Relaxed structures: Zr2AgAl

One point defect at a time was put into Zr2AgAl: Al vacancy; Zr-on-Ag antisite; Al interstitial. The perfect cell has 32 atoms. Its lattice was held, and the atoms relaxed.

Zr2AgAl (P4/mmm), relaxed in PBEsol:
{"group": "P4/mmm", "cell": {"a": 3.03, "c": 8.198}, "sites": [["Ag", "1c", 0.5, 0.5, 0], ["Al", "1d", 0.5, 0.5, 0.5], ["Zr", "2g", 0, 0, 0.2545]]}

Zr2AgAl (P4/mmm), relaxed in r2SCAN+D3(BJ)-ATM:
{"group": "P4/mmm", "cell": {"a": 3.05, "c": 8.232}, "sites": [["Ag", "1c", 0.5, 0.5, 0], ["Al", "1d", 0.5, 0.5, 0.5], ["Zr", "2g", 0, 0, 0.2557]]}

A neutral Al vacancy in Zr2AgAl (P4/mmm), 32-atom cell, relaxed in r2SCAN:
{"group": "I4/mmm", "cell": {"a": 8.668, "c": 16.495}, "sites": [["Ag", "4d", 0, 0.5, 0.25], ["Ag", "4e", 0, 0, 0.2461], ["Ag", "8f", 0.25, 0.25, 0.25], ["Al", "2b", 0, 0, 0.5], ["Al", "4c", 0, 0.5, 0], ["Al", "8h", 0.2424, 0.2424, 0.5], ["Zr", "16n", 0, 0.2448, 0.1152], ["Zr", "16n", 0, 0.2534, 0.3751]]}

A neutral Al vacancy in Zr2AgAl (P4/mmm), 32-atom cell, relaxed in PBEsol:
{"group": "I4/mmm", "cell": {"a": 8.569, "c": 16.395}, "sites": [["Ag", "4d", 0, 0.5, 0.25], ["Ag", "4e", 0, 0, 0.2472], ["Ag", "8f", 0.25, 0.25, 0.25], ["Al", "2b", 0, 0, 0.5], ["Al", "4c", 0, 0.5, 0], ["Al", "8h", 0.2436, 0.2436, 0.5], ["Zr", "16n", 0, 0.245, 0.1168], ["Zr", "16n", 0, 0.2533, 0.3749]]}

A neutral Al vacancy in Zr2AgAl (P4/mmm), 32-atom cell, relaxed in r2SCAN+D3(BJ)-ATM:
{"group": "I4/mmm", "cell": {"a": 8.626, "c": 16.463}, "sites": [["Ag", "4d", 0, 0.5, 0.25], ["Ag", "4e", 0, 0, 0.2465], ["Ag", "8f", 0.25, 0.25, 0.25], ["Al", "2b", 0, 0, 0.5], ["Al", "4c", 0, 0.5, 0], ["Al", "8h", 0.2423, 0.2423, 0.5], ["Zr", "16n", 0, 0.2445, 0.1151], ["Zr", "16n", 0, 0.2536, 0.375]]}

A neutral Zr-on-Ag antisite in Zr2AgAl (P4/mmm), 32-atom cell, relaxed in r2SCAN:
{"group": "I4/mmm", "cell": {"a": 8.668, "c": 16.495}, "sites": [["Ag", "2b", 0, 0, 0.5], ["Ag", "4c", 0, 0.5, 0], ["Ag", "8h", 0.2441, 0.2441, 0.5], ["Al", "4d", 0, 0.5, 0.25], ["Al", "4e", 0, 0, 0.2506], ["Al", "8f", 0.25, 0.25, 0.25], ["Zr", "2a", 0, 0, 0], ["Zr", "16n", 0, 0.249, 0.3711], ["Zr", "16n", 0, 0.2516, 0.1296]]}

A neutral Zr-on-Ag antisite in Zr2AgAl (P4/mmm), 32-atom cell, relaxed in PBEsol:
{"group": "I4/mmm", "cell": {"a": 8.569, "c": 16.395}, "sites": [["Ag", "2b", 0, 0, 0.5], ["Ag", "4c", 0, 0.5, 0], ["Ag", "8h", 0.2436, 0.2436, 0.5], ["Al", "4d", 0, 0.5, 0.25], ["Al", "4e", 0, 0, 0.2504], ["Al", "8f", 0.25, 0.25, 0.25], ["Zr", "2a", 0, 0, 0], ["Zr", "16n", 0, 0.2492, 0.3717], ["Zr", "16n", 0, 0.2517, 0.1289]]}

A neutral Zr-on-Ag antisite in Zr2AgAl (P4/mmm), 32-atom cell, relaxed in r2SCAN+D3(BJ)-ATM:
{"group": "I4/mmm", "cell": {"a": 8.626, "c": 16.463}, "sites": [["Ag", "2b", 0, 0, 0.5], ["Ag", "4c", 0, 0.5, 0], ["Ag", "8h", 0.2438, 0.2438, 0.5], ["Al", "4d", 0, 0.5, 0.25], ["Al", "4e", 0, 0, 0.2505], ["Al", "8f", 0.25, 0.25, 0.25], ["Zr", "2a", 0, 0, 0], ["Zr", "16n", 0, 0.2491, 0.3711], ["Zr", "16n", 0, 0.2516, 0.1295]]}

A neutral Al interstitial in Zr2AgAl (P4/mmm), 32-atom cell, relaxed in r2SCAN:
{"group": "I4/mmm", "cell": {"a": 8.668, "c": 16.495}, "sites": [["Ag", "8i", 0, 0.2806, 0], ["Ag", "8j", 0, 0.2432, 0.5], ["Al", "2a", 0, 0, 0], ["Al", "16n", 0, 0.2651, 0.2541], ["Zr", "4e", 0, 0, 0.1574], ["Zr", "4e", 0, 0, 0.3706], ["Zr", "8g", 0, 0.5, 0.1283], ["Zr", "16m", 0.2454, 0.2454, 0.1292]]}

A neutral Al interstitial in Zr2AgAl (P4/mmm), 32-atom cell, relaxed in PBEsol:
{"group": "I4/mmm", "cell": {"a": 8.569, "c": 16.395}, "sites": [["Ag", "8i", 0, 0.2821, 0], ["Ag", "8j", 0, 0.2432, 0.5], ["Al", "2a", 0, 0, 0], ["Al", "16n", 0, 0.2629, 0.2541], ["Zr", "4e", 0, 0, 0.156], ["Zr", "4e", 0, 0, 0.3714], ["Zr", "8g", 0, 0.5, 0.1287], ["Zr", "16m", 0.2456, 0.2456, 0.1285]]}

A neutral Al interstitial in Zr2AgAl (P4/mmm), 32-atom cell, relaxed in r2SCAN+D3(BJ)-ATM:
{"group": "I4/mmm", "cell": {"a": 8.626, "c": 16.463}, "sites": [["Ag", "8i", 0, 0.2809, 0], ["Ag", "8j", 0, 0.243, 0.5], ["Al", "2a", 0, 0, 0], ["Al", "16n", 0, 0.2647, 0.2541], ["Zr", "4e", 0, 0, 0.157], ["Zr", "4e", 0, 0, 0.3706], ["Zr", "8g", 0, 0.5, 0.1284], ["Zr", "16m", 0.2454, 0.2454, 0.1291]]}
